Relaxed structures: LaCuO2

The amount of Cd in LaCuO2 was varied, by putting it in place of one Cu atom in cells of 32 and 16 atoms. In each cell the atoms and the lattice relaxed.

LaCuO2 (R-3m), relaxed in HSE12:
{"group": "R-3m", "cell": {"a": 3.83, "c": 17.037}, "sites": [["Cu", "3b", 0, 0, 0.5], ["La", "3a", 0, 0, 0], ["O", "6c", 0, 0, 0.394]]}

Cd substituting for Cu in LaCuO2 (R-3m), 12.5% Cd, spin-polarized, relaxed in r2SCAN:
{"group": "R-3m", "cell": {"a": 7.689, "c": 34.449}, "sites": [["Cd", "3b", 0, 0, 0.5], ["Cu", "3a", 0, 0, 0], ["Cu", "9d", 0, 0.5, 0.5], ["Cu", "9e", 0, 0.5, 0], ["La", "6c", 0, 0, 0.2477], ["La", "18h", 0.0019, 0.501, 0.7471], ["O", "6c", 0, 0, 0.0517], ["O", "6c", 0, 0, 0.4382], ["O", "18h", 0.0067, 0.5034, 0.5527], ["O", "18h", 0.0111, 0.5056, 0.9478]]}

Cd substituting for Cu in LaCuO2 (R-3m), 12.5% Cd, spin-polarized, relaxed in PBEsol:
{"group": "R-3m", "cell": {"a": 7.632, "c": 34.156}, "sites": [["Cd", "3b", 0, 0, 0.5], ["Cu", "3a", 0, 0, 0], ["Cu", "9d", 0, 0.5, 0.5], ["Cu", "9e", 0, 0.5, 0], ["La", "6c", 0, 0, 0.2477], ["La", "18h", 0.002, 0.501, 0.7472], ["O", "6c", 0, 0, 0.0519], ["O", "6c", 0, 0, 0.4382], ["O", "18h", 0.0066, 0.5033, 0.5529], ["O", "18h", 0.0107, 0.5053, 0.9475]]}

Cd substituting for Cu in LaCuO2 (R-3m), 12.5% Cd, spin-polarized, relaxed in r2SCAN+D4:
{"group": "R-3m", "cell": {"a": 7.665, "c": 34.402}, "sites": [["Cd", "3a", 0, 0, 0], ["Cu", "3b", 0, 0, 0.5], ["Cu", "9d", 0, 0.5, 0.5], ["Cu", "9e", 0, 0.5, 0], ["La", "6c", 0, 0, 0.2524], ["La", "18h", 0.002, 0.501, 0.2471], ["O", "6c", 0, 0, 0.0618], ["O", "6c", 0, 0, 0.4483], ["O", "18h", 0.0069, 0.5035, 0.0527], ["O", "18h", 0.0112, 0.5056, 0.4478]]}

Cd substituting for Cu in LaCuO2 (R-3m), 12.5% Cd, spin-polarized, relaxed in HSE12:
{"group": "R-3m", "cell": {"a": 7.651, "c": 34.699}, "sites": [["Cd", "3a", 0, 0, 0], ["Cu", "3b", 0, 0, 0.5], ["Cu", "9d", 0, 0.5, 0.5], ["Cu", "9e", 0, 0.5, 0], ["La", "6c", 0, 0, 0.2517], ["La", "18h", 0.0021, 0.5011, 0.2474], ["O", "6c", 0, 0, 0.0613], ["O", "6c", 0, 0, 0.4483], ["O", "18h", 0.0052, 0.5026, 0.0527], ["O", "18h", 0.009, 0.5045, 0.4478]]}

Cd substituting for Cu in LaCuO2 (R-3m), 12.5% Cd, spin-polarized, relaxed in HSE06:
{"group": "R-3m", "cell": {"a": 7.659, "c": 34.71}, "sites": [["Cd", "3b", 0, 0, 0.5], ["Cu", "3a", 0, 0, 0], ["Cu", "9d", 0, 0.5, 0.5], ["Cu", "9e", 0, 0.5, 0], ["La", "6c", 0, 0, 0.2483], ["La", "18h", 0.0021, 0.501, 0.7474], ["O", "6c", 0, 0, 0.0517], ["O", "6c", 0, 0, 0.4386], ["O", "18h", 0.0053, 0.5027, 0.5527], ["O", "18h", 0.0092, 0.5046, 0.9478]]}

Cd substituting for Cu in LaCuO2 (R-3m), 25% Cd, spin-polarized, relaxed in r2SCAN (doubtful):
{"group": "R-3m", "cell": {"a": 7.688, "c": 17.546}, "sites": [["Cd", "3a", 0, 0, 0], ["Cu", "9e", 0, 0.5, 0], ["La", "3b", 0, 0, 0.5], ["La", "9d", 0, 0.5, 0.5], ["O", "6c", 0, 0, 0.12], ["O", "18h", 0.0039, 0.5019, 0.1037]]}

Cd substituting for Cu in LaCuO2 (R-3m), 25% Cd, spin-polarized, relaxed in PBEsol:
{"group": "R-3m", "cell": {"a": 7.633, "c": 17.371}, "sites": [["Cd", "3a", 0, 0, 0], ["Cu", "9e", 0, 0.5, 0], ["La", "3b", 0, 0, 0.5], ["La", "9d", 0, 0.5, 0.5], ["O", "6c", 0, 0, 0.12], ["O", "18h", 0.0036, 0.5018, 0.1043]]}

Cd substituting for Cu in LaCuO2 (R-3m), 25% Cd, spin-polarized, relaxed in r2SCAN+D4:
{"group": "R-3m", "cell": {"a": 7.664, "c": 17.518}, "sites": [["Cd", "3a", 0, 0, 0], ["Cu", "9e", 0, 0.5, 0], ["La", "3b", 0, 0, 0.5], ["La", "9d", 0, 0.5, 0.5], ["O", "6c", 0, 0, 0.1198], ["O", "18h", 0.0038, 0.5019, 0.1037]]}
